Relaxed structures: Nb2CSe2

The amount of N in Nb2CSe2 was varied, by putting it in place of one C atom in cells of 45 and 20 atoms. In each cell the atoms and the lattice relaxed.

Nb2CSe2 (P-3m1), relaxed in LDA (Quantum ESPRESSO):
{"group": "P-3m1", "cell": {"a": 3.265, "c": 8.867}, "sites": [["C", "1a", 0, 0, 0], ["Nb", "2d", "1/3", "2/3", 0.1301], ["Se", "2d", "1/3", "2/3", 0.6678]]}

N substituting for C in Nb2CSe2 (P-3m1), 11.1% N, relaxed in r2SCAN+D3(BJ) (our DFT code) (doubtful: the cells may differ in a second way, such as a distortion that only some of them made, so their differences needn't come from the stated change):
{"group": "R-3m", "cell": {"a": 9.96, "c": 27.04}, "sites": [["C", "6c", 0, 0, 0.3335], ["C", "18f", 0, 0.3342, 0], ["N", "3a", 0, 0, 0], ["Nb", "18h", 0.1057, 0.5529, 0.6243], ["Nb", "18h", 0.1073, 0.5536, 0.2903], ["Nb", "18h", 0.1075, 0.5537, 0.9572], ["Se", "18h", 0.11, 0.555, 0.4418], ["Se", "18h", 0.1105, 0.221, 0.1085], ["Se", "18h", 0.1111, 0.2221, 0.4422]]}

N substituting for C in Nb2CSe2 (P-3m1), 11.1% N, relaxed in rVV10 (our DFT code) (doubtful: the cells may differ in a second way, such as a distortion that only some of them made, so their differences needn't come from the stated change):
{"group": "R-3m", "cell": {"a": 10.08, "c": 27.373}, "sites": [["C", "6c", 0, 0, 0.3335], ["C", "18f", 0, 0.3342, 0], ["N", "3a", 0, 0, 0], ["Nb", "18h", 0.1068, 0.5534, 0.6245], ["Nb", "18h", 0.1087, 0.5544, 0.2905], ["Nb", "18h", 0.1088, 0.5544, 0.9575], ["Se", "18h", 0.11, 0.555, 0.4423], ["Se", "18h", 0.1106, 0.2213, 0.109], ["Se", "18h", 0.111, 0.5555, 0.1094]]}

N substituting for C in Nb2CSe2 (P-3m1), 11.1% N, relaxed in HSE06+D3(BJ) (our DFT code) (doubtful: the cells may differ in a second way, such as a distortion that only some of them made, so their differences needn't come from the stated change):
{"group": "R-3m", "cell": {"a": 9.783, "c": 26.182}, "sites": [["C", "6c", 0, 0, 0.3335], ["C", "18f", 0, 0.3341, 0], ["N", "3a", 0, 0, 0], ["Nb", "18h", 0.1052, 0.5526, 0.6231], ["Nb", "18h", 0.1062, 0.5531, 0.2891], ["Nb", "18h", 0.1065, 0.5533, 0.956], ["Se", "18h", 0.1102, 0.5551, 0.445], ["Se", "18h", 0.1105, 0.2209, 0.1118], ["Se", "18h", 0.111, 0.222, 0.4454]]}

N substituting for C in Nb2CSe2 (P-3m1), 25% N, relaxed in r2SCAN+D3(BJ) (our DFT code) (doubtful: a reported test of magnetic order or of stability may not show what is said of it):
{"group": "P-3m1", "cell": {"a": 6.645, "c": 8.995}, "sites": [["C", "3e", 0, 0.5, 0], ["N", "1a", 0, 0, 0], ["Nb", "2d", "1/3", "2/3", 0.8681], ["Nb", "6i", 0.1716, 0.3433, 0.1266], ["Se", "2d", "1/3", "2/3", 0.326], ["Se", "6i", 0.1655, 0.3309, 0.675]]}

N substituting for C in Nb2CSe2 (P-3m1), 25% N, relaxed in rVV10 (our DFT code) (doubtful: a reported test of magnetic order or of stability may not show what is said of it):
{"group": "P-3m1", "cell": {"a": 6.728, "c": 9.112}, "sites": [["C", "3e", 0, 0.5, 0], ["N", "1a", 0, 0, 0], ["Nb", "2d", "1/3", "2/3", 0.8689], ["Nb", "6i", 0.1715, 0.343, 0.1261], ["Se", "2d", "1/3", "2/3", 0.3272], ["Se", "6i", 0.1656, 0.3311, 0.6736]]}

N substituting for C in Nb2CSe2 (P-3m1), 25% N, relaxed in LDA (Quantum ESPRESSO) (doubtful: a reported test of magnetic order or of stability may not show what is said of it):
{"group": "P-3m1", "cell": {"a": 6.531, "c": 8.844}, "sites": [["C", "3e", 0, 0.5, 0], ["N", "1a", 0, 0, 0], ["Nb", "2d", "1/3", "2/3", 0.868], ["Nb", "6i", 0.1693, 0.3386, 0.1283], ["Se", "2d", "1/3", "2/3", 0.3308], ["Se", "6i", 0.1659, 0.3317, 0.668]]}

N substituting for C in Nb2CSe2 (P-3m1), 25% N, relaxed in HSE06+D3(BJ) (our DFT code) (doubtful: a reported test of magnetic order or of stability may not show what is said of it):
{"group": "P-3m1", "cell": {"a": 6.523, "c": 8.708}, "sites": [["C", "3e", 0, 0.5, 0], ["N", "1a", 0, 0, 0], ["Nb", "2d", "1/3", "2/3", 0.8648], ["Nb", "6i", 0.171, 0.342, 0.1303], ["Se", "2d", "1/3", "2/3", 0.3356], ["Se", "6i", 0.1656, 0.3311, 0.6649]]}
